Relaxed structures: CsScS2

In CsScS2, a fraction x of the Cs atoms was replaced by Rb. Every composition used one cell of 16 atoms with 4 of these sites, and the atoms and the lattice relaxed.

CsScS2 (R3m), relaxed in PBEsol:
{"group": "R3m", "cell": {"a": 3.82, "c": 23.665}, "sites": [["Cs", "3a", 0, 0, 0], ["S", "3a", 0, 0, 0.5603], ["S", "3a", 0, 0, 0.7768], ["Sc", "3a", 0, 0, 0.1686]]}

CsScS2 (R3m), relaxed in r2SCAN+rVV10:
{"group": "R3m", "cell": {"a": 3.846, "c": 23.946}, "sites": [["Cs", "3a", 0, 0, 0.9998], ["S", "3a", 0, 0, 0.223], ["S", "3a", 0, 0, 0.4401], ["Sc", "3a", 0, 0, 0.8315]]}

Cs3RbSc4S8 (R3m), relaxed in PBEsol:
{"group": "R3m", "cell": {"a": 7.629, "c": 23.452}, "sites": [["Cs", "9b", 0.0006, 0.5003, 0], ["Rb", "3a", 0, 0, 0.0001], ["S", "3a", 0, 0, 0.2235], ["S", "3a", 0, 0, 0.4402], ["S", "9b", 0.1679, 0.3359, 0.772], ["S", "9b", 0.1681, 0.3361, 0.5573], ["Sc", "3a", 0, 0, 0.8313], ["Sc", "9b", 0.0007, 0.5004, 0.8315]]}

Cs3RbSc4S8 (R3m), relaxed in r2SCAN:
{"group": "R3m", "cell": {"a": 7.724, "c": 23.821}, "sites": [["Cs", "9b", 0.167, 0.3341, 0.3334], ["Rb", "3a", 0, 0, 0.9999], ["S", "3a", 0, 0, 0.559], ["S", "3a", 0, 0, 0.7772], ["S", "9b", 0.0027, 0.5013, 0.5606], ["S", "9b", 0.003, 0.5015, 0.7766], ["Sc", "3a", 0, 0, 0.1686], ["Sc", "9b", 0.1671, 0.3341, 0.5018]]}

Cs3RbSc4S8 (R3m), relaxed in r2SCAN+rVV10:
{"group": "R3m", "cell": {"a": 7.677, "c": 23.714}, "sites": [["Cs", "9b", 0.0008, 0.5004, 0.9999], ["Rb", "3a", 0, 0, 0.9999], ["S", "3a", 0, 0, 0.2232], ["S", "3a", 0, 0, 0.4406], ["S", "9b", 0.1681, 0.3361, 0.7723], ["S", "9b", 0.1682, 0.3364, 0.5572], ["Sc", "3a", 0, 0, 0.8313], ["Sc", "9b", 0.0007, 0.5004, 0.8315]]}

CsRbSc2S4 (Pm), relaxed in HSE06:
{"group": "Pm", "cell": {"a": 6.674, "b": 3.856, "c": 8.141, "beta": 105.81}, "sites": [["Cs", "1b", 0.4987, 0.5, 0.9999], ["Rb", "1a", 0.0003, 0, 0.0002], ["S", "1a", 0.2207, 0, 0.6708], ["S", "1a", 0.4376, 0, 0.3197], ["S", "1b", 0.7273, 0.5, 0.6725], ["S", "1b", 0.9412, 0.5, 0.3146], ["Sc", "1a", 0.8322, 0, 0.4941], ["Sc", "1b", 0.3309, 0.5, 0.4947]]}

CsRbSc2S4 (Pm), relaxed in PBEsol:
{"group": "Pm", "cell": {"a": 6.594, "b": 3.809, "c": 8.044, "beta": 105.82}, "sites": [["Cs", "1b", 0.4989, 0.5, 0], ["Rb", "1a", 0.0004, 0, 0.0003], ["S", "1a", 0.2213, 0, 0.6729], ["S", "1a", 0.4368, 0, 0.3176], ["S", "1b", 0.728, 0.5, 0.6745], ["S", "1b", 0.9405, 0.5, 0.3126], ["Sc", "1a", 0.8321, 0, 0.4939], ["Sc", "1b", 0.3309, 0.5, 0.4947]]}

CsRbSc2S4 (Pm), relaxed in r2SCAN:
{"group": "Pm", "cell": {"a": 6.672, "b": 3.856, "c": 8.162, "beta": 105.77}, "sites": [["Cs", "1b", 0.4984, 0.5, 0.9997], ["Rb", "1a", 0.0003, 0, 0], ["S", "1a", 0.2205, 0, 0.671], ["S", "1a", 0.4375, 0, 0.3197], ["S", "1b", 0.7278, 0.5, 0.673], ["S", "1b", 0.9413, 0.5, 0.3142], ["Sc", "1a", 0.8323, 0, 0.4941], ["Sc", "1b", 0.3308, 0.5, 0.4946]]}

CsRbSc2S4 (Pm), relaxed in r2SCAN+rVV10:
{"group": "Pm", "cell": {"a": 6.632, "b": 3.833, "c": 8.124, "beta": 105.74}, "sites": [["Cs", "1b", 0.4982, 0.5, 0.9996], ["Rb", "1a", 0.0002, 0, 0.9998], ["S", "1a", 0.2209, 0, 0.6723], ["S", "1a", 0.437, 0, 0.3186], ["S", "1b", 0.7284, 0.5, 0.6744], ["S", "1b", 0.941, 0.5, 0.3129], ["Sc", "1a", 0.8322, 0, 0.4939], ["Sc", "1b", 0.331, 0.5, 0.4949]]}

CsRb3Sc4S8 (R3m), relaxed in PBEsol:
{"group": "R3m", "cell": {"a": 7.603, "c": 22.964}, "sites": [["Cs", "3a", 0, 0, 0.5], ["Rb", "9b", 0.167, 0.334, 0.8334], ["S", "3a", 0, 0, 0.7258], ["S", "3a", 0, 0, 0.9362], ["S", "9b", 0.0028, 0.5014, 0.938], ["S", "9b", 0.0034, 0.5017, 0.7252], ["Sc", "3a", 0, 0, 0.3317], ["Sc", "9b", 0.167, 0.3341, 0.6647]]}

CsRb3Sc4S8 (R3m), relaxed in r2SCAN:
{"group": "R3m", "cell": {"a": 7.692, "c": 23.286}, "sites": [["Cs", "3a", 0, 0, 0.0001], ["Rb", "9b", 0.0009, 0.5004, 0], ["S", "3a", 0, 0, 0.5633], ["S", "3a", 0, 0, 0.7746], ["S", "9b", 0.1682, 0.3364, 0.8947], ["S", "9b", 0.1685, 0.337, 0.1087], ["Sc", "3a", 0, 0, 0.1684], ["Sc", "9b", 0.0009, 0.5004, 0.1686]]}

CsRb3Sc4S8 (R3m), relaxed in r2SCAN+rVV10:
{"group": "R3m", "cell": {"a": 7.648, "c": 23.18}, "sites": [["Cs", "3a", 0, 0, 0.4999], ["Rb", "9b", 0.1672, 0.3343, 0.8333], ["S", "3a", 0, 0, 0.7258], ["S", "3a", 0, 0, 0.9362], ["S", "9b", 0.0031, 0.5016, 0.9383], ["S", "9b", 0.0038, 0.5019, 0.7251], ["Sc", "3a", 0, 0, 0.3318], ["Sc", "9b", 0.1671, 0.3341, 0.6647]]}

RbScS2 (R3m), relaxed in HSE06:
{"group": "R3m", "cell": {"a": 3.838, "c": 22.949}, "sites": [["Rb", "3a", 0, 0, 0], ["S", "3a", 0, 0, 0.5627], ["S", "3a", 0, 0, 0.7744], ["Sc", "3a", 0, 0, 0.1686]]}

RbScS2 (R3m), relaxed in PBEsol:
{"group": "R3m", "cell": {"a": 3.795, "c": 22.688}, "sites": [["Rb", "3a", 0, 0, 0.9999], ["S", "3a", 0, 0, 0.5633], ["S", "3a", 0, 0, 0.7738], ["Sc", "3a", 0, 0, 0.1686]]}

RbScS2 (R3m), relaxed in r2SCAN:
{"group": "R3m", "cell": {"a": 3.838, "c": 22.981}, "sites": [["Rb", "3a", 0, 0, 0], ["S", "3a", 0, 0, 0.2258], ["S", "3a", 0, 0, 0.4372], ["Sc", "3a", 0, 0, 0.8314]]}

RbScS2 (R3m), relaxed in r2SCAN+rVV10:
{"group": "R3m", "cell": {"a": 3.817, "c": 22.875}, "sites": [["Rb", "3a", 0, 0, 0.0001], ["S", "3a", 0, 0, 0.5632], ["S", "3a", 0, 0, 0.7738], ["Sc", "3a", 0, 0, 0.1686]]}
